Relaxed structures: TiSiC2

In TiSiC2, one Ti atom in 12 (site 2 of 3) was replaced by V or Nb. All runs used one cell of 48 atoms, in which the atoms and the lattice relaxed.

TiSiC2 (P3m1), relaxed in PBEsol (VASP):
{"group": "P3m1", "cell": {"a": 3.171, "c": 15.956}, "sites": [["C", "1a", 0, 0, 0.1372], ["C", "1a", 0, 0, 0.6271], ["C", "1b", "1/3", "2/3", 0.2926], ["C", "1b", "1/3", "2/3", 0.9609], ["C", "1c", "2/3", "1/3", 0.4489], ["C", "1c", "2/3", "1/3", 0.7822], ["Si", "1b", "1/3", "2/3", 0.1726], ["Si", "1c", "2/3", "1/3", 0.3305], ["Si", "1c", "2/3", "1/3", 0.6629], ["Ti", "1a", 0, 0, 0.0078], ["Ti", "1a", 0, 0, 0.4979], ["Ti", "1b", "1/3", "2/3", 0.8331]]}

V substituting for Ti (site 2 of 3) in TiSiC2 (P3m1), 1 in 12, spin-polarized, relaxed in PBEsol (VASP):
{"group": "P3m1", "cell": {"a": 6.331, "c": 15.913}, "sites": [["C", "1a", 0, 0, 0.3771], ["C", "1a", 0, 0, 0.862], ["C", "1b", "1/3", "2/3", 0.2181], ["C", "1b", "1/3", "2/3", 0.5501], ["C", "1c", "2/3", "1/3", 0.0402], ["C", "1c", "2/3", "1/3", 0.7049], ["C", "3d", 0.0006, 0.5003, 0.3736], ["C", "3d", 0.1666, 0.3332, 0.0394], ["C", "3d", 0.1668, 0.3336, 0.7067], ["C", "3d", 0.319, 0.1595, 0.5493], ["C", "3d", 0.3324, 0.1662, 0.2191], ["C", "3d", 0.5002, 0.0004, 0.862], ["Si", "1b", "1/3", "2/3", 0.3365], ["Si", "1b", "1/3", "2/3", 0.6691], ["Si", "1c", "2/3", "1/3", 0.8269], ["Si", "3d", 0.1666, 0.3333, 0.8276], ["Si", "3d", 0.3312, 0.1656, 0.6691], ["Si", "3d", 0.334, 0.167, 0.3376], ["Ti", "1a", 0, 0, 0.9926], ["Ti", "1c", "2/3", "1/3", 0.168], ["Ti", "3d", 0.0013, 0.5007, 0.5013], ["Ti", "3d", 0.1666, 0.3331, 0.1672], ["Ti", "3d", 0.5002, 0.0005, 0.9929], ["V", "1a", 0, 0, 0.502]]}

Nb substituting for Ti (site 2 of 3) in TiSiC2 (P3m1), 1 in 12, spin-polarized, relaxed in PBEsol (VASP):
{"group": "P3m1", "cell": {"a": 6.348, "c": 15.986}, "sites": [["C", "1a", 0, 0, 0.3707], ["C", "1a", 0, 0, 0.8625], ["C", "1b", "1/3", "2/3", 0.2178], ["C", "1b", "1/3", "2/3", 0.5506], ["C", "1c", "2/3", "1/3", 0.0387], ["C", "1c", "2/3", "1/3", 0.7081], ["C", "3d", 0.0001, 0.5, 0.3729], ["C", "3d", 0.0002, 0.5001, 0.8627], ["C", "3d", 0.1665, 0.3331, 0.0393], ["C", "3d", 0.1669, 0.3338, 0.7077], ["C", "3d", 0.3337, 0.1668, 0.5523], ["C", "3d", 0.3339, 0.167, 0.2172], ["Nb", "1a", 0, 0, 0.5006], ["Si", "1b", "1/3", "2/3", 0.3358], ["Si", "1b", "1/3", "2/3", 0.6697], ["Si", "1c", "2/3", "1/3", 0.8289], ["Si", "3d", 0.1668, 0.3336, 0.8284], ["Si", "3d", 0.3335, 0.1667, 0.6716], ["Si", "3d", 0.3363, 0.1682, 0.3348], ["Ti", "1a", 0, 0, 0.9929], ["Ti", "1c", "2/3", "1/3", 0.1659], ["Ti", "3d", 0.0002, 0.5001, 0.993], ["Ti", "3d", 0.0012, 0.5006, 0.5013], ["Ti", "3d", 0.1669, 0.3339, 0.1664]]}
